Crystal record: Si2Ge2C (Cm)

This crystal was built from Sn2Ge2C (Cm; itself made from Ge by substitution) by replacing Sn by Si.

Method
PBE: plane-wave DFT, gave the structure
PET-OMAD-S: machine-learned potential, relaxed for itself

Computing times, on virtual CPUs of a shared Intel Xeon (Granite Rapids) server
Method | k-points | One run
PBE | 8×8×8 | 4.3 min on 2 CPUs
PET-OMAD-S | n/a | under 1 s on 1 CPU
One run is the wall time to compute the 10-atom cell from scratch, at fixed geometry with those k-points, plus any analysis of its bands, orbitals and charges, which differs between methods.

The density of states is a broadened average over interpolated bands, and can be 20% or more from the value at the Fermi level itself. In a related crystal, the density of states at E_F still moved on a denser k-mesh. The formation energy's elemental references include diamond-cubic C.

Structure
data_Si2Ge2C
_symmetry_space_group_name_H-M 'Cm'
_symmetry_Int_Tables_number 8
_cell_length_a 11.945
_cell_length_b 3.629
_cell_length_c 9.003
_cell_angle_alpha 90
_cell_angle_beta 118.73
_cell_angle_gamma 90
loop_
_atom_site_label
_atom_site_fract_x
_atom_site_fract_y
_atom_site_fract_z
C1 0.5963 0 0.1438
C2 0.8017 0 0.9638
Ge1 0.9953 0 0.0297
Ge2 0.5996 0 0.3729
Ge3 0.407 0 0.5894
Ge4 0.0159 0 0.7739
Si1 0.2023 0 0.5613
Si2 0.2332 0 0.8445
Si3 0.766 0 0.1569
Si4 0.3827 0 0.3139

Properties
Formation energy (eV/atom): PBE gives 0.316, PET-OMAD-S gives 0.277
Volume per atom (Å³): PBE gives 17.11, PET-OMAD-S gives 16.54
Bulk modulus (GPa): PET-OMAD-S gives 108
Density of states at E_F (states/eV per atom): PBE gives 0.07

It has no band gap in PBE, and the states at the Fermi level are mainly Ge p and Si p.

Stability
At 0 K, PET-OMAD-S finds no imaginary vibration in a supercell of 40 atoms. In PBE it is unstable against its elements.